Cubic Cu5Co3 from first principles

Cu5Co3 was built from Fe5Co3 (Im-3m) by replacing Fe by Cu.

PBEsol: plane-wave DFT (VASP), gave the structure
MACE-MPA-0: machine-learned potential, relaxed for itself
r2SCAN+rVV10: meta-GGA DFT (VASP), at the PBEsol geometry

Computing times, on virtual CPUs of a shared Intel Xeon server
Method | k-points | One run
PBEsol (VASP) | 10×10×10 | 3.8 min on 1 CPU
r2SCAN+rVV10 (VASP) | 10×10×10 | 75 min on 2 CPUs
MACE-MPA-0 | n/a | under 1 s on 1 CPU
One run is the wall time to compute the 8-atom cell from scratch, at fixed geometry with those k-points, plus any analysis of its bands, orbitals and charges, which differs between methods.

A machine-learned potential finds that this structure, once disturbed, distorts and gains at least 73 meV per atom. The density of states is a broadened average over interpolated bands, and can be 20% or more from the value at the Fermi level itself. Bulk Cu5Co3 was computed with parallel spins. At its relaxed geometry under PBEsol, the lower of two antiparallel starts ends about 65 meV per magnetic atom higher, and no other order was tried.

The crystal is cubic (Im-3m). Its primitive cell in fractional coordinates:
a, b, c = 4.851, 4.851, 4.851 Å; α, β, γ = 109.47°, 109.47°, 109.47°
Cu 0 0 0
Cu 0 0 0.5
Cu 0 0.5 0
Cu 0.5 0 0
Cu 0.5 0.5 0.5
Co 0 0.5 0.5
Co 0.5 0.5 0
Co 0.5 0 0.5

At 0 K, PBEsol finds it unstable, with imaginary vibration at the zone centre (down to 83i cm⁻¹). In PBEsol it is unstable against its elements.

Property | Method and value
Formation energy (eV/atom) | PBEsol gives 0.248, MACE-MPA-0 gives 0.245
Spin moment per atom (μB) | PBEsol gives 0.47, r2SCAN+rVV10 gives 0.70
Volume per atom (Å³) | PBEsol gives 10.98, MACE-MPA-0 gives 11.71
Density of states at E_F (states/eV per atom) | PBEsol gives 1.04, r2SCAN+rVV10 gives 0.62
Highest phonon at Γ (cm⁻¹) | PBEsol gives 290, MACE-MPA-0 gives 254

It has no band gap in PBEsol, and the states at the Fermi level are mainly Co d.